Crystal record: Ta4As3P (C2)

This crystal was built from Nb4As3P (C2; itself made from NbAs by substitution) by replacing Nb by Ta.

Method
We optimised the atoms and lattice with plane-wave LDA in GPAW, keeping the symmetry. For comparison we relaxed it with the machine-learned potential SevenNet-0.

Computing times, on virtual CPUs of a shared server
Method | k-points | One run
LDA (GPAW) | 9×9×9 | 2.6 min on 8 CPUs
SevenNet-0 | n/a | under 1 s on 1 CPU
One run is the wall time to compute the 8-atom cell from scratch, at fixed geometry with those k-points, plus any analysis of its bands, orbitals and charges, which differs between methods.

The formation energy's elemental references include orthorhombic P.

Structure
The crystal is monoclinic (C2). Its primitive cell in POSCAR format:
Ta4As3P
1.0
2.3893 -5.7215 -0.005
2.3893 5.7215 -0.005
-0.01 0 4.7781
P As Ta
1 3 4
Direct
0.5817 0.4183 0.5
0.0836 0.9164 0
0.0856 0.4201 0.2474
0.5799 0.9144 0.7526
0.5031 0.4969 0
0.5042 0.0081 0.2557
0.0022 0.9978 0.5
0.9919 0.4958 0.7443

Properties
Property | Method and value
Formation energy (eV/atom) | LDA gives −0.724, SevenNet-0 gives −0.573
Volume per atom (Å³) | LDA gives 16.33, SevenNet-0 gives 17.31
Bulk modulus (GPa) | SevenNet-0 gives 164

It has no band gap in LDA.

Stability
At 0 K, SevenNet-0 finds no imaginary vibration in a supercell of 64 atoms.